AuPd3In2 (Amm2)

AuPd3In2 was derived from AuAg3In2 (Amm2; itself made from Ag by substitution) by replacing Ag by Pd.

We optimised the atoms and lattice with plane-wave r2SCAN, keeping the symmetry. For comparison we relaxed it with the hybrid HSE06.

Computing times, on virtual CPUs of a shared AMD EPYC server
Method | k-points | One run
r2SCAN | 9×10×10 | 2.9 min on 1 CPU
r2SCAN+SOC | 9×10×10 | 4.2 min on 4 CPUs
HSE06 | 7×8×8 | 3.2 min on 8 CPUs
One run is the wall time to compute the 6-atom cell from scratch, at fixed geometry with those k-points, plus any analysis of its bands, orbitals and charges, which differs between methods.

The plasma energy is the unscreened one, from the bands' slopes on the Fermi surface, which was sampled on a fine grid of its own, and not on the k-mesh. It is not the plasmon's energy, which is shifted by transitions between bands. Among metals that have been measured, Drude fits to optical data mostly come within 10% of such values for simple and noble metals. They are up to about 40% lower for transition metals and their compounds, and lower still for strongly correlated ones. The mean over directions is a root mean square. Spin-orbit coupling can matter with Au: in tests on metals with 5d elements, it lowered the plasma energy by 5% typically and 17% at most. The resistivity is only the part that phonons cause in a perfect, ordered crystal, by the Boltzmann equation with harmonic phonons and no thermal expansion. In tests, half of 74 compounds measured 1.1 to 2 times r2SCAN's value, or 1.2 to 2.1 times PBEsol's, in part from their defects. A quarter measured more, carbides often several times as much, and a few about a third less than was computed. Spin-orbit coupling is left out, and can matter with Au: in tests with Ta, W, Re, Ir and Pt, leaving it out put the resistivity 4 to 36% low. The mean over directions is the inverse of the mean conductivity, and is near a polycrystal's value. HSE06 tends to make a metal's bands too wide and its moments too large, so a GGA is often nearer to measurement.

{"space_group": "Amm2 (No. 38)", "abc_angstrom": [4.272, 3.649, 13.088], "angles": [90, 90, 90], "sites": [["Pd", "2a", 0, 0, 0.0078], ["Pd", "2b", 0.5, 0, 0.8341], ["Pd", "2b", 0.5, 0, 0.1562], ["In", "2b", 0.5, 0, 0.4899], ["In", "2a", 0, 0, 0.6765], ["Au", "2a", 0, 0, 0.3355]]}

Method | Formation energy (eV/atom) | Volume per atom (Å³) | Resistivity from phonons at 300 K (mean over directions), in μΩ cm | Drude plasma energy (mean over directions), in eV
r2SCAN | −0.484 | 17.00 | 9.97 | 5.87
HSE06 | −0.607 | 17.05 | n/a | n/a

It has no band gap in r2SCAN. It has none in HSE06 either.

At 0 K, r2SCAN finds no imaginary vibration in a supercell of 162 atoms.